Ti3CuZn2 (P4mm)

Ti3CuZn2 was built from Ti3RhZn2 (P4mm) by replacing Rh by Cu.

PBEsol: plane-wave DFT, gave the structure
PET-OMat-S: machine-learned potential, relaxed for itself

Computing times, on virtual CPUs of a shared AMD EPYC server
Method | k-points | One run
PBEsol | 12×12×4 | 81 s on 1 CPU
PET-OMat-S | n/a | under 1 s on 1 CPU
One run is the wall time to compute the 6-atom cell from scratch, at fixed geometry with those k-points, plus any analysis of its bands, orbitals and charges, which differs between methods.

The cell's proportions changed by 35% as it relaxed. The plasma energy is the unscreened one, from the bands' slopes on the Fermi surface, which was sampled on a fine grid of its own, and not on the k-mesh. It is not the plasmon's energy, which is shifted by transitions between bands. Among metals that have been measured, Drude fits to optical data mostly come within 10% of such values for simple and noble metals. They are up to about 40% lower for transition metals and their compounds, and lower still for strongly correlated ones. The mean over directions is a root mean square. The spins were started parallel, and another order may lie lower.

The crystal is tetragonal (P4mm). Its primitive cell in JSON:
{"lattice_angstrom": [[2.8002, 0.0, 0.0], [0.0, 2.8002, 0.0], [0.0, 0.0, 11.1853]], "species": ["Ti", "Ti", "Ti", "Zn", "Zn", "Cu"], "fractional": [[0.0, 0.0, 0.0025], [0.0, 0.0, 0.3464], [0.5, 0.5, 0.5251], [0.0, 0.0, 0.7035], [0.5, 0.5, 0.1706], [0.5, 0.5, 0.8428]]}

Formation energy (eV/atom): PBEsol gives −0.166, PET-OMat-S gives −0.158
Spin moment per atom (μB): PBEsol gives 0.05
Volume per atom (Å³): PBEsol gives 14.62, PET-OMat-S gives 15.30
Drude plasma energy (mean over directions), in eV: PBEsol gives 4.18

It has no band gap in PBEsol, and the states at the Fermi level are mainly Ti d. r2SCAN in a DFT program has no result, as its electronic state failed the program's own checks. The hybrid HSE06 in a DFT program has no result, as its electronic state failed the program's own checks.

At 0 K, PBEsol finds no imaginary vibration at the zone centre.